Relaxed structures: Mg2ScPd

In Mg2ScPd, every Pd atom was replaced by Cu, Ag or Au. Each began in the structure of Mg2ScPd, and the atoms and the lattice relaxed within its symmetry.

Mg2ScPd (F-43m), relaxed in AM05+SOC (VASP):
{"group": "F-43m", "cell": {"a": 6.667}, "sites": [["Mg", "4b", 0, 0, 0.5], ["Mg", "4c", 0.25, 0.25, 0.25], ["Pd", "4d", 0.25, 0.25, 0.75], ["Sc", "4a", 0, 0, 0]]}

Mg2ScPd (F-43m), relaxed in vdW-DF3-opt1 (Quantum ESPRESSO):
{"group": "F-43m", "cell": {"a": 6.647}, "sites": [["Mg", "4b", 0, 0, 0.5], ["Mg", "4c", 0.25, 0.25, 0.25], ["Pd", "4d", 0.25, 0.25, 0.75], ["Sc", "4a", 0, 0, 0]]}

Mg2ScPd (F-43m), relaxed in r2SCAN+SOC (our DFT code):
{"group": "F-43m", "cell": {"a": 6.699}, "sites": [["Mg", "4b", 0, 0, 0.5], ["Mg", "4c", 0.25, 0.25, 0.25], ["Pd", "4d", 0.25, 0.25, 0.75], ["Sc", "4a", 0, 0, 0]]}

Mg2ScPd (F-43m), relaxed in HSE06 (our DFT code):
{"group": "F-43m", "cell": {"a": 6.716}, "sites": [["Mg", "4b", 0, 0, 0.5], ["Mg", "4c", 0.25, 0.25, 0.25], ["Pd", "4d", 0.25, 0.25, 0.75], ["Sc", "4a", 0, 0, 0]]}

Mg2ScPd (F-43m), relaxed in rev-vdW-DF2 (CP2K):
{"group": "F-43m", "cell": {"a": 6.724}, "sites": [["Mg", "4b", 0, 0, 0.5], ["Mg", "4c", 0.25, 0.25, 0.25], ["Pd", "4d", 0.25, 0.25, 0.75], ["Sc", "4a", 0, 0, 0]]}

Mg2ScCu (F-43m), relaxed in PBEsol (our DFT code):
{"group": "F-43m", "cell": {"a": 6.625}, "sites": [["Cu", "4d", 0.25, 0.25, 0.75], ["Mg", "4b", 0, 0, 0.5], ["Mg", "4c", 0.25, 0.25, 0.25], ["Sc", "4a", 0, 0, 0]]}

Mg2ScCu (F-43m), relaxed in AM05+SOC (VASP):
{"group": "F-43m", "cell": {"a": 6.65}, "sites": [["Cu", "4d", 0.25, 0.25, 0.75], ["Mg", "4b", 0, 0, 0.5], ["Mg", "4c", 0.25, 0.25, 0.25], ["Sc", "4a", 0, 0, 0]]}

Mg2ScCu (F-43m), relaxed in vdW-DF3-opt1 (Quantum ESPRESSO):
{"group": "F-43m", "cell": {"a": 6.604}, "sites": [["Cu", "4d", 0.25, 0.25, 0.75], ["Mg", "4b", 0, 0, 0.5], ["Mg", "4c", 0.25, 0.25, 0.25], ["Sc", "4a", 0, 0, 0]]}

Mg2ScCu (F-43m), relaxed in r2SCAN+SOC (our DFT code):
{"group": "F-43m", "cell": {"a": 6.668}, "sites": [["Cu", "4d", 0.25, 0.25, 0.75], ["Mg", "4b", 0, 0, 0.5], ["Mg", "4c", 0.25, 0.25, 0.25], ["Sc", "4a", 0, 0, 0]]}

Mg2ScCu (F-43m), relaxed in HSE06 (our DFT code):
{"group": "F-43m", "cell": {"a": 6.721}, "sites": [["Cu", "4d", 0.25, 0.25, 0.75], ["Mg", "4b", 0, 0, 0.5], ["Mg", "4c", 0.25, 0.25, 0.25], ["Sc", "4a", 0, 0, 0]]}

Mg2ScCu (F-43m), relaxed in rev-vdW-DF2 (CP2K):
{"group": "F-43m", "cell": {"a": 6.707}, "sites": [["Cu", "4d", 0.25, 0.25, 0.75], ["Mg", "4b", 0, 0, 0.5], ["Mg", "4c", 0.25, 0.25, 0.25], ["Sc", "4a", 0, 0, 0]]}

Mg2ScAg (F-43m), relaxed in PBEsol (our DFT code):
{"group": "F-43m", "cell": {"a": 6.793}, "sites": [["Ag", "4d", 0.25, 0.25, 0.75], ["Mg", "4b", 0, 0, 0.5], ["Mg", "4c", 0.25, 0.25, 0.25], ["Sc", "4a", 0, 0, 0]]}

Mg2ScAg (F-43m), relaxed in AM05+SOC (VASP):
{"group": "F-43m", "cell": {"a": 6.809}, "sites": [["Ag", "4d", 0.25, 0.25, 0.75], ["Mg", "4b", 0, 0, 0.5], ["Mg", "4c", 0.25, 0.25, 0.25], ["Sc", "4a", 0, 0, 0]]}

Mg2ScAg (F-43m), relaxed in vdW-DF3-opt1 (Quantum ESPRESSO):
{"group": "F-43m", "cell": {"a": 6.787}, "sites": [["Ag", "4d", 0.25, 0.25, 0.75], ["Mg", "4b", 0, 0, 0.5], ["Mg", "4c", 0.25, 0.25, 0.25], ["Sc", "4a", 0, 0, 0]]}

Mg2ScAg (F-43m), relaxed in r2SCAN+SOC (our DFT code):
{"group": "F-43m", "cell": {"a": 6.845}, "sites": [["Ag", "4d", 0.25, 0.25, 0.75], ["Mg", "4b", 0, 0, 0.5], ["Mg", "4c", 0.25, 0.25, 0.25], ["Sc", "4a", 0, 0, 0]]}

Mg2ScAg (F-43m), relaxed in HSE06 (our DFT code):
{"group": "F-43m", "cell": {"a": 6.878}, "sites": [["Ag", "4d", 0.25, 0.25, 0.75], ["Mg", "4b", 0, 0, 0.5], ["Mg", "4c", 0.25, 0.25, 0.25], ["Sc", "4a", 0, 0, 0]]}

Mg2ScAg (F-43m), relaxed in rev-vdW-DF2 (CP2K):
{"group": "F-43m", "cell": {"a": 6.873}, "sites": [["Ag", "4d", 0.25, 0.25, 0.75], ["Mg", "4b", 0, 0, 0.5], ["Mg", "4c", 0.25, 0.25, 0.25], ["Sc", "4a", 0, 0, 0]]}

Mg2ScAu (F-43m), relaxed in PBEsol (our DFT code):
{"group": "F-43m", "cell": {"a": 6.702}, "sites": [["Au", "4d", 0.25, 0.25, 0.75], ["Mg", "4b", 0, 0, 0.5], ["Mg", "4c", 0.25, 0.25, 0.25], ["Sc", "4a", 0, 0, 0]]}

Mg2ScAu (F-43m), relaxed in AM05+SOC (VASP):
{"group": "F-43m", "cell": {"a": 6.703}, "sites": [["Au", "4d", 0.25, 0.25, 0.75], ["Mg", "4b", 0, 0, 0.5], ["Mg", "4c", 0.25, 0.25, 0.25], ["Sc", "4a", 0, 0, 0]]}

Mg2ScAu (F-43m), relaxed in vdW-DF3-opt1 (Quantum ESPRESSO):
{"group": "F-43m", "cell": {"a": 6.702}, "sites": [["Au", "4d", 0.25, 0.25, 0.75], ["Mg", "4b", 0, 0, 0.5], ["Mg", "4c", 0.25, 0.25, 0.25], ["Sc", "4a", 0, 0, 0]]}

Mg2ScAu (F-43m), relaxed in r2SCAN+SOC (our DFT code):
{"group": "F-43m", "cell": {"a": 6.727}, "sites": [["Au", "4d", 0.25, 0.25, 0.75], ["Mg", "4b", 0, 0, 0.5], ["Mg", "4c", 0.25, 0.25, 0.25], ["Sc", "4a", 0, 0, 0]]}

Mg2ScAu (F-43m), relaxed in HSE06 (our DFT code):
{"group": "F-43m", "cell": {"a": 6.757}, "sites": [["Au", "4d", 0.25, 0.25, 0.75], ["Mg", "4b", 0, 0, 0.5], ["Mg", "4c", 0.25, 0.25, 0.25], ["Sc", "4a", 0, 0, 0]]}

Mg2ScAu (F-43m), relaxed in rev-vdW-DF2 (CP2K):
{"group": "F-43m", "cell": {"a": 6.762}, "sites": [["Au", "4d", 0.25, 0.25, 0.75], ["Mg", "4b", 0, 0, 0.5], ["Mg", "4c", 0.25, 0.25, 0.25], ["Sc", "4a", 0, 0, 0]]}

Mg2ScCu (F-43m), held on the lattice of Mg2ScPd, relaxed in r2SCAN (our DFT code):
{"group": "F-43m", "cell": {"a": 6.7}, "sites": [["Cu", "4d", 0.25, 0.25, 0.75], ["Mg", "4b", 0, 0, 0.5], ["Mg", "4c", 0.25, 0.25, 0.25], ["Sc", "4a", 0, 0, 0]]}

Mg2ScCu (F-43m), held on the lattice of Mg2ScPd, relaxed in PBEsol (our DFT code):
{"group": "F-43m", "cell": {"a": 6.654}, "sites": [["Cu", "4d", 0.25, 0.25, 0.75], ["Mg", "4b", 0, 0, 0.5], ["Mg", "4c", 0.25, 0.25, 0.25], ["Sc", "4a", 0, 0, 0]]}

Mg2ScCu (F-43m), held on the lattice of Mg2ScPd, relaxed in AM05+SOC (VASP):
{"group": "F-43m", "cell": {"a": 6.667}, "sites": [["Cu", "4d", 0.25, 0.25, 0.75], ["Mg", "4b", 0, 0, 0.5], ["Mg", "4c", 0.25, 0.25, 0.25], ["Sc", "4a", 0, 0, 0]]}

Mg2ScCu (F-43m), held on the lattice of Mg2ScPd, relaxed in vdW-DF3-opt1 (Quantum ESPRESSO):
{"group": "F-43m", "cell": {"a": 6.647}, "sites": [["Cu", "4d", 0.25, 0.25, 0.75], ["Mg", "4b", 0, 0, 0.5], ["Mg", "4c", 0.25, 0.25, 0.25], ["Sc", "4a", 0, 0, 0]]}

Mg2ScCu (F-43m), held on the lattice of Mg2ScPd, relaxed in r2SCAN+SOC (our DFT code):
{"group": "F-43m", "cell": {"a": 6.699}, "sites": [["Cu", "4d", 0.25, 0.25, 0.75], ["Mg", "4b", 0, 0, 0.5], ["Mg", "4c", 0.25, 0.25, 0.25], ["Sc", "4a", 0, 0, 0]]}

Mg2ScCu (F-43m), held on the lattice of Mg2ScPd, relaxed in HSE06 (our DFT code):
{"group": "F-43m", "cell": {"a": 6.716}, "sites": [["Cu", "4d", 0.25, 0.25, 0.75], ["Mg", "4b", 0, 0, 0.5], ["Mg", "4c", 0.25, 0.25, 0.25], ["Sc", "4a", 0, 0, 0]]}

Mg2ScCu (F-43m), held on the lattice of Mg2ScPd, relaxed in rev-vdW-DF2 (CP2K):
{"group": "F-43m", "cell": {"a": 6.724}, "sites": [["Cu", "4d", 0.25, 0.25, 0.75], ["Mg", "4b", 0, 0, 0.5], ["Mg", "4c", 0.25, 0.25, 0.25], ["Sc", "4a", 0, 0, 0]]}
